Relaxed structures: Al2GaAs3

Films of Al2GaAs3 with (010) faces were cut to different thicknesses. Each has the bulk's composition, and bare surfaces. Indices refer to the conventional cell of the ordered crystal (Imm2). On the cubic axes of the simpler crystal in which Ga and Al aren't told apart, (010) is of the type {110}. The in-plane lattice was held at the bulk's, and all atoms relaxed.

The (010) surface of Al2GaAs3 (Imm2), 6.1 Å film, relaxed in r2SCAN (VASP):
6
Lattice="4.0143 0 0 0 5.6711 0 0 0 17.082" pbc="T T F"
As 0 0.013 6.306
Al 2.007 4.465 6.898
Ga 0 1.161 8.541
As 2.007 2.643 8.541
Al 2.007 4.465 10.184
As 0 0.013 10.775

The (010) surface of Al2GaAs3 (Imm2), 6.1 Å film, relaxed in PBE (GPAW):
6
Lattice="4.0659 0 0 0 5.7427 0 0 0 17.082" pbc="T T F"
As 0 0.015 6.265
Al 2.033 4.529 6.895
Ga 0 1.158 8.541
As 2.033 2.675 8.541
Al 2.033 4.529 10.187
As 0 0.015 10.817

The (010) surface of Al2GaAs3 (Imm2), 12.2 Å film, relaxed in r2SCAN (VASP):
12
Lattice="4.0143 0 0 0 5.6711 0 0 0 23.1777" pbc="T T F"
As 0 0.071 6.335
Al 2.007 4.575 7.016
Ga 0 1.302 8.482
As 2.007 2.735 8.594
Al 2.007 4.16 10.619
As 0 5.588 10.552
Al 0 1.325 12.559
As 2.007 2.752 12.626
As 0 5.57 14.584
Ga 2.007 4.137 14.696
Al 0 1.739 16.161
As 2.007 2.907 16.842

The (010) surface of Al2GaAs3 (Imm2), 12.2 Å film, relaxed in PBE (GPAW):
12
Lattice="4.0659 0 0 0 5.7427 0 0 0 23.1777" pbc="T T F"
As 0 0.072 6.253
Al 2.033 4.643 6.978
Ga 0 1.313 8.436
As 2.033 2.775 8.564
As 0 5.651 10.54
Al 2.033 4.21 10.612
Al 0 1.339 12.566
As 2.033 2.779 12.637
As 0 5.646 14.614
Ga 2.033 4.184 14.741
Al 0 1.772 16.199
As 2.033 2.943 16.924

The (010) surface of Al2GaAs3 (Imm2), 18.3 Å film, relaxed in r2SCAN (VASP):
18
Lattice="4.0143 0 0 0 5.6711 0 0 0 29.2734" pbc="T T F"
As 0 0.105 6.377
Al 2.007 4.605 7.051
Ga 0 1.331 8.527
As 2.007 2.764 8.625
Al 2.007 4.194 10.643
As 0 5.621 10.602
Al 0 1.353 12.621
As 2.007 2.768 12.636
Ga 2.007 4.194 14.637
As 0 5.615 14.637
As 2.007 2.768 16.637
Al 0 1.353 16.653
Al 2.007 4.194 18.63
As 0 5.621 18.672
As 2.007 2.764 20.649
Ga 0 1.331 20.746
Al 2.007 4.605 22.223
As 0 0.105 22.896

The (010) surface of Al2GaAs3 (Imm2), 18.3 Å film, relaxed in PBE (GPAW):
18
Lattice="4.0659 0 0 0 5.7427 0 0 0 29.2734" pbc="T T F"
As 0 0.107 6.258
Al 2.033 4.674 6.973
Ga 0 1.341 8.446
As 2.033 2.804 8.554
Al 2.033 4.245 10.594
As 0 5.685 10.555
Al 0 1.37 12.591
As 2.033 2.797 12.605
Ga 2.033 4.248 14.637
As 0 5.698 14.637
Al 0 1.37 16.682
As 2.033 2.797 16.669
Al 2.033 4.245 18.679
As 0 5.685 18.718
As 2.033 2.804 20.719
Ga 0 1.341 20.827
Al 2.033 4.674 22.3
As 0 0.107 23.016
